Ga2AlAsSe3 (Cm)

The starting structure is a calculated one, made by putting other elements into a structure from the Materials Project or the Crystallography Open Database and relaxing it with the learned potential PET-OMat.

The geometry is from HSE06 (our DFT code, 420 eV cutoff) under symmetry constraints. Single-point runs followed with LDA+SOC (GPAW). Values from r2SCAN (our DFT code) follow a separate relaxation.

Computing times, on virtual CPUs of a shared AMD EPYC server
Method | k-points | One run
HSE06 (our DFT code) | 4×4×3 | 2 min on 1 CPU
r2SCAN (our DFT code) | 7×7×4 | 1.9 min on 1 CPU
LDA+SOC (GPAW) | 7×7×4 | not given
TASK (GPAW) | 7×7×4 | not given
MS2 (GPAW) | 7×7×4 | not given
PBE0-1/3 (our DFT code) | 4×4×3 | 2.4 min on 1 CPU
One run is the wall time to compute the 7-atom cell from scratch, at fixed geometry with those k-points, plus any analysis of its bands, orbitals and charges, which differs between methods. Semilocal runs correct the energies, forces and stresses of HSE06 (our DFT code) and PBE0-1/3 (our DFT code) for a coarse k-mesh, and a single run's time leaves them out.

The HSE06 k-mesh is coarse, which can put its gap about 0.05 eV off.

Band gap (eV): HSE06 gives 1.25, r2SCAN gives 0.78, LDA+SOC gives 0.11
Formation energy (eV/atom): HSE06 gives −0.712, r2SCAN gives −0.717
Volume per atom (Å³): HSE06 gives 24.77, r2SCAN gives 24.57
Harmonic-mean electron mass (m_e): r2SCAN gives 0.134
Harmonic-mean hole mass (m_e): r2SCAN gives 0.75

In HSE06 the gap is indirect. PBE0-1/3 typically makes a semiconductor's gap 1.1 eV too wide. The hybrid PBE0-1/3 in our DFT code disagrees on the band gap, giving 2.52 eV.

At 0 K, HSE06 finds no imaginary vibration at the zone centre.

data_Ga2AlAsSe3
_symmetry_space_group_name_H-M 'Cm'
_symmetry_Int_Tables_number 8
_cell_length_a 13.127
_cell_length_b 3.898
_cell_length_c 6.86
_cell_angle_alpha 90
_cell_angle_beta 98.84
_cell_angle_gamma 90
loop_
_atom_site_label
_atom_site_fract_x
_atom_site_fract_y
_atom_site_fract_z
Al1 0.2295 0 0.7682
Ga1 0.9999 0 0.9991
Ga2 0.4941 0 0.5111
As1 0.4211 0 0.8183
Se1 0.1802 0 0.077
Se2 0.6819 0 0.5531
Se3 0.9261 0 0.3144

Al has 1 As at 2.49 and 3 Se at 2.31 to 2.47 Å.